Computed properties of Al2SeSBr2 (Pm)

Al2SeSBr2 was built from AlSCl (P3m1) by replacing 50% of the S by Se in an ordered pattern, then replacing Cl by Br.

VASP relaxed the cell in HSE06+D3, with PBE PAW potentials (Al, S, Se, Br), a 370 eV cutoff, Gaussian smearing of 0.02 eV, 25% exact exchange screened at 0.2 1/Å, and energies, forces and stresses corrected to twice the k-points along each axis by r2SCAN's change. That geometry also served for G0W0@HSE06 (VASP).

Computing times, on virtual CPUs of a shared Intel Xeon server
Method | k-points | One run
HSE06+D3 (VASP) | 2×3×2 | 92 s on 1 CPU
r2SCAN+D3(BJ) (VASP) | 4×6×4 | 2 min on 1 CPU
TPSS (VASP) | 4×6×4 | 1.8 min on 1 CPU
mTASK (VASP) | 4×6×4 | 85 s on 1 CPU
CAM-B3LYP (VASP) | 2×4×2 | 2 min on 1 CPU
G0W0@HSE06 (VASP) | 2×3×2 | 7.1 min on 6 CPUs
evGW0@r2SCAN (VASP) | 2×3×2 | 16 min on 1 CPU
G0W0+BSE (VASP) | 4×6×4 | 18 min on 16 CPUs
One run is the wall time to compute the 6-atom cell from scratch, at fixed geometry with those k-points, plus any analysis of its bands, orbitals and charges, which differs between methods. Semilocal runs correct the energies, forces and stresses of HSE06+D3 (VASP) for a coarse k-mesh, and a single run's time leaves them out. The time of a method with +BSE in its name includes its semilocal bands and screening, but not the run whose gap it borrows.

The G0W0@HSE06 gap is rough, as its basis and k-mesh aren't fully converged. Optical values are for the mean permittivity over polarisations, from direct transitions, broadened by 0.1 eV or more, and lack excitons, local fields and phonons. They have a k-mesh of their own, which can leave them a few per cent off. For G0W0@HSE06 they come from the transitions of r2SCAN+D3(BJ), all moved by the difference between the direct gaps, which can jump by a few tenths of an eV where that gap changes its k-point or its bands. For HSE06+D3 they come from its own bands, often on a coarser mesh. The onset of absorption is not the band gap. In tests on known crystals, it was typically 23% too low in PBEsol and 8% too low in r2SCAN, but 9% too high with the hybrid HSE06. HSE06+D3 (VASP): In tests on layered crystals, this functional mostly had a layer's own lattice within 1%, but put the layers 2 to 3% too far apart. The HSE06+D3 k-mesh is coarse, which can put its gap about 0.1 eV off.

data_Al2SeSBr2
_symmetry_space_group_name_H-M 'Pm'
_symmetry_Int_Tables_number 6
_cell_length_a 6.464
_cell_length_b 3.735
_cell_length_c 6.674
_cell_angle_alpha 90
_cell_angle_beta 90.02
_cell_angle_gamma 90
loop_
_atom_site_label
_atom_site_fract_x
_atom_site_fract_y
_atom_site_fract_z
Al1 0.9948 0 0.0069
Al2 0.5045 0.5 0.0061
Se1 0.1666 0.5 0.1703
S1 0.6663 0 0.1436
Br1 0.0005 0 0.6729
Br2 0.5006 0.5 0.6722

Property | HSE06+D3 | G0W0@HSE06
Band gap (eV) | 3.62 | 4.70
Volume per atom (Å³) | 26.86 | n/a
Onset of strong absorption (10 per μm), in eV | 5.36 | 6.36

In HSE06+D3 the gap is direct in this ordered cell; the valence edge is mainly Br p. The self-consistent evGW0@r2SCAN in the program VASP gives a band gap of 4.72 eV. CAM-B3LYP typically makes a semiconductor's gap 2.5 eV too wide. The hybrid CAM-B3LYP in the program VASP disagrees on the band gap, giving 6.58 eV. The machine-learned potential PET-OMAD-S+D3(BJ) disagrees on the volume per atom, giving 24.49 Å³. RPA@r2SCAN in the program VASP has no result, as it didn't converge within the allowed steps. Excitons were added by the Bethe-Salpeter equation (G0W0+BSE, in VASP), on r2SCAN bands moved rigidly to the gap of G0W0@HSE06. The equation's k-mesh and limited bands can put its refractive index 5% off, or 10% near the absorption edge. Too narrow a borrowed gap puts the excitons too low by as much, and an index too high. In G0W0+BSE, the mean refractive index at 589 nm is 2.07.

At 0 K, rev-vdW-DF2 in the program VASP finds no imaginary vibration at the zone centre.